Crystal record: Zn3Cd4SeTe6 (Cm)

This crystal was derived from Mg3Cd4SeTe6 (Cm; itself made from CdTe by substitution) by replacing Mg by Zn.

VASP relaxed the cell in PBEsol, with PBE PAW potentials (Zn, Se, Cd, Te), a 450 eV cutoff, Gaussian smearing of 0.02 eV. That geometry also served for the hybrid HSE06@PBE (GPAW). A copy was also relaxed with the machine-learned potential PET-MAD-S 1.6.

Computing times, on virtual CPUs of a shared server
Method | k-points | One run
PBEsol (VASP) | 6×6×2 | not given
HSE06@PBE (GPAW) | 4×4×1 | 10 min on 4 CPUs
PET-MAD-S 1.6 | n/a | under 1 s on 1 CPU
One run is the wall time to compute the 14-atom cell from scratch, at fixed geometry with those k-points, plus any analysis of its bands, orbitals and charges, which differs between methods.

Spin-orbit coupling is left out of the properties listed below, though the crystal holds Te.

data_Zn3Cd4SeTe6
_symmetry_space_group_name_H-M 'Cm'
_symmetry_Int_Tables_number 8
_cell_length_a 14.653
_cell_length_b 4.412
_cell_length_c 13.274
_cell_angle_alpha 90
_cell_angle_beta 95.86
_cell_angle_gamma 90
loop_
_atom_site_label
_atom_site_fract_x
_atom_site_fract_y
_atom_site_fract_z
Zn1 0.8566 0 0.4301
Zn2 0.4278 0 0.7106
Zn3 0.7224 0 0.8659
Se1 0.8177 0 0.0289
Cd1 0.9904 0 0.9872
Cd2 0.2874 0 0.1338
Cd3 0.5703 0 0.2891
Cd4 0.1445 0 0.5851
Te1 0.5422 0 0.8771
Te2 0.1029 0 0.1704
Te3 0.3866 0 0.3278
Te4 0.6852 0 0.4694
Te5 0.9561 0 0.6075
Te6 0.2599 0 0.7671

Property | Method and value
Band gap (eV) | PBEsol gives 0.71, HSE06@PBE gives 1.56
Formation energy (eV/atom) | PBEsol gives −0.406, PET-MAD-S 1.6 gives −0.605
Volume per atom (Å³) | PBEsol gives 30.49, PET-MAD-S 1.6 gives 31.25
Bulk modulus (GPa) | PET-MAD-S 1.6 gives 42

In PBEsol the gap is direct; the valence edge is mainly Te p; the conduction edge is mainly Te s, Cd s and Zn s.

At 0 K, PET-MAD-S 1.6 finds no imaginary vibration in a supercell of 56 atoms.